Relaxed structures: HfSiO4

Hydrostatic pressure was applied to HfSiO4. The atoms and the lattice relaxed at each pressure.

HfSiO4 (P-421m), at 2.5 GPa, relaxed in r2SCAN (VASP):
{"group": "P-42_1m", "cell": {"a": 4.469, "c": 5.946}, "sites": [["Hf", "2c", 0, 0.5, 0.6339], ["O", "4e", 0.1816, 0.6816, 0.3395], ["O", "4e", 0.2045, 0.7045, 0.8991], ["Si", "2c", 0, 0.5, 0.112]]}

HfSiO4 (P-421m), at 2.5 GPa, relaxed in PBEsol (GPAW):
{"group": "P-42_1m", "cell": {"a": 4.491, "c": 5.976}, "sites": [["Hf", "2c", 0, 0.5, 0.633], ["O", "4e", 0.1815, 0.6815, 0.3392], ["O", "4e", 0.2048, 0.7048, 0.8986], ["Si", "2c", 0, 0.5, 0.1112]]}

HfSiO4 (P-421m), at 5 GPa, relaxed in r2SCAN (VASP):
{"group": "P-42_1m", "cell": {"a": 4.452, "c": 5.935}, "sites": [["Hf", "2c", 0, 0.5, 0.6335], ["O", "4e", 0.1817, 0.6817, 0.3393], ["O", "4e", 0.205, 0.705, 0.8991], ["Si", "2c", 0, 0.5, 0.1116]]}

HfSiO4 (P-421m), at 5 GPa, relaxed in PBEsol (GPAW):
{"group": "P-42_1m", "cell": {"a": 4.473, "c": 5.965}, "sites": [["Hf", "2c", 0, 0.5, 0.6326], ["O", "4e", 0.1816, 0.6816, 0.3389], ["O", "4e", 0.2053, 0.7053, 0.8985], ["Si", "2c", 0, 0.5, 0.1107]]}

HfSiO4 (P-421m), at 10 GPa, relaxed in r2SCAN (VASP):
{"group": "P-42_1m", "cell": {"a": 4.421, "c": 5.914}, "sites": [["Hf", "2c", 0, 0.5, 0.6328], ["O", "4e", 0.1818, 0.6818, 0.339], ["O", "4e", 0.2059, 0.7059, 0.899], ["Si", "2c", 0, 0.5, 0.1109]]}

HfSiO4 (P-421m), at 10 GPa, relaxed in PBEsol (GPAW):
{"group": "P-42_1m", "cell": {"a": 4.441, "c": 5.943}, "sites": [["Hf", "2c", 0, 0.5, 0.6317], ["O", "4e", 0.1817, 0.6817, 0.3384], ["O", "4e", 0.2061, 0.7061, 0.8984], ["Si", "2c", 0, 0.5, 0.1099]]}
